Computed properties of CuNb2S6 (P-1)

This crystal was modelled from CuNb2O6 (P-1) by replacing O by S.

We optimised the atoms and lattice with plane-wave r2SCAN in our DFT code, keeping the symmetry. We then ran PBEsol+SOC (VASP) on the result. For comparison we relaxed it with the hybrid HSE06 (our DFT code) and PBEsol (our DFT code).

Computing times, on virtual CPUs of a shared AMD EPYC server
Method | k-points | One run
r2SCAN (our DFT code) | 8×7×5 | 2.2 min on 1 CPU
PBEsol (our DFT code) | 8×7×5 | 80 s on 1 CPU
PBEsol+SOC (VASP) | 8×7×5 | not given
r2SCAN (our DFT code, second run) | 8×7×5 | 72 s on 1 CPU
HSE06 (our DFT code) | 8×7×5 | 63 s on 8 CPUs
PBEsol+DMFT (w2dynamics) | 8×6×6 | not given
One run is the wall time to compute the 9-atom cell from scratch, at fixed geometry with those k-points, plus any analysis of its bands, orbitals and charges, which differs between methods. DMFT's k-points and times are for primitive cells, which can have fewer atoms, and one run covers its bands and all the iterations of its loop.

The formation energy's elemental references include the S8 molecule. HSE06 tends to make a metal's bands too wide and its moments too large, so a GGA is often nearer to measurement. The density of states is a broadened average over interpolated bands, and can be 20% or more from the value at the Fermi level itself.

data_CuNb2S6
_symmetry_space_group_name_H-M 'P-1'
_symmetry_Int_Tables_number 2
_cell_length_a 4.955
_cell_length_b 6.028
_cell_length_c 7.638
_cell_angle_alpha 67.01
_cell_angle_beta 79.22
_cell_angle_gamma 69.84
loop_
_atom_site_label
_atom_site_fract_x
_atom_site_fract_y
_atom_site_fract_z
S1 0.0062 0.6885 0.2945
S2 0.245 0.1896 0.1003
S3 0.6822 0.2112 0.4083
Cu1 0 0 0
Nb1 0.2065 0.2456 0.3799

At 0 K, r2SCAN finds no imaginary vibration at the zone centre, though the machine-learned potential MACE-MPA-0 finds it unstable, with imaginary vibration in a supercell of 72 atoms (down to 39i cm⁻¹).

Property | Method and value
Formation energy (eV/atom) | r2SCAN gives −0.708, HSE06 gives −0.602, PBEsol gives −0.582
Volume per atom (Å³) | r2SCAN gives 21.86, HSE06 gives 21.87, PBEsol gives 20.92
Bulk modulus (GPa) | PBEsol gives 48
Density of states within 0.4 eV of E_F (states/eV per atom) | r2SCAN gives 0.27, HSE06 gives 0.19, PBEsol gives 0.32, PBEsol+SOC gives 0.32
Shear modulus (GPa) | PBEsol gives 23
Debye temperature from elasticity (K) | PBEsol gives 290

It has no band gap in r2SCAN. It has none in HSE06 either. Dynamical mean-field theory (PBEsol+DMFT in w2dynamics; U = 9.4 eV and J = 0.98 eV on Cu d; U = 3.1 eV and J = 0.48 eV on Nb d; a static U of 3 eV on S p) describes the paramagnet at 600 K. Such results depend on U and J, and some true Mott insulators stay metals. The paramagnet is a Fermi liquid. It has a mass enhancement of 1.0 and no large unscreened d moment.